Relaxed structures: PbMgSeTe

In PbMgSeTe, every Mg atom was replaced by Zn, Sn or Hg. Each began in the structure of PbMgSeTe, and the atoms and the lattice relaxed within its symmetry.

PbZnSeTe (R3m), unstable to distortion according to a learned potential, relaxed in PBEsol (VASP):
{"group": "R3m", "cell": {"a": 4.128, "c": 20.591}, "sites": [["Pb", "3a", 0, 0, 0.506], ["Se", "3a", 0, 0, 0.262], ["Te", "3a", 0, 0, 0.735], ["Zn", "3a", 0, 0, 0.9969]]}

PbZnSeTe (R3m), unstable to distortion according to a learned potential, relaxed in PBE (CP2K):
{"group": "R3m", "cell": {"a": 4.311, "c": 22.647}, "sites": [["Pb", "3a", 0, 0, 0.5128], ["Se", "3a", 0, 0, 0.2467], ["Te", "3a", 0, 0, 0.7236], ["Zn", "3a", 0, 0, 0.0169]]}

PbSnSeTe (R3m), relaxed in PBE (CP2K):
{"group": "R3m", "cell": {"a": 4.481, "c": 22.073}, "sites": [["Pb", "3a", 0, 0, 0.5086], ["Se", "3a", 0, 0, 0.2489], ["Sn", "3a", 0, 0, 0.9977], ["Te", "3a", 0, 0, 0.7448]]}

PbHgSeTe (R3m), unstable to distortion according to a learned potential, relaxed in PBE (CP2K):
{"group": "R3m", "cell": {"a": 4.441, "c": 21.287}, "sites": [["Hg", "3a", 0, 0, 0.0018], ["Pb", "3a", 0, 0, 0.5086], ["Se", "3a", 0, 0, 0.2502], ["Te", "3a", 0, 0, 0.7393]]}
